MgTl2N2 (R-3m)

This crystal was modelled from MgIn2N2 (R-3m) by replacing In by Tl.

The geometry is from PBE (VASP, 520 eV cutoff) under symmetry constraints. Values from the machine-learned potential MACE-MPA-0 follow a separate relaxation.

Computing times, on virtual CPUs of a shared server
Method | k-points | One run
PBE (VASP) | 12×12×12 | 3.2 min on 2 CPUs
TPSS (VASP) | 12×12×12 | 5 min on 4 CPUs
MACE-MPA-0 | n/a | under 1 s on 1 CPU
One run is the wall time to compute the 5-atom cell from scratch, at fixed geometry with those k-points, plus any analysis of its bands, orbitals and charges, which differs between methods.

The density of states is a broadened average over interpolated bands, and can be 20% or more from the value at the Fermi level itself. The orbitals' densities at the program's own Fermi level add up to more than the PBE density of states. Two such values in three are over 10% too low, and some by half.

{"space_group": "R-3m (No. 166, hexagonal axes)", "abc_angstrom": [3.432, 3.432, 23.814], "angles": [90, 90, 120], "sites": [["N", "6c", 0, 0, 0.2811], ["Mg", "3a", 0, 0, 0], ["Tl", "6c", 0, 0, 0.4392]]}

Property | Method and value
Formation energy (eV/atom) | PBE gives 0.299, MACE-MPA-0 gives 0.260
Volume per atom (Å³) | PBE gives 16.19, MACE-MPA-0 gives 16.09
Bulk modulus (GPa) | MACE-MPA-0 gives 83
Density of states at E_F (states/eV per atom) | PBE gives 0.03

It has no band gap in PBE, and the states at the Fermi level are mainly N p.

At 0 K, MACE-MPA-0 finds no imaginary vibration in a supercell of 80 atoms. In PBE it is unstable against its elements.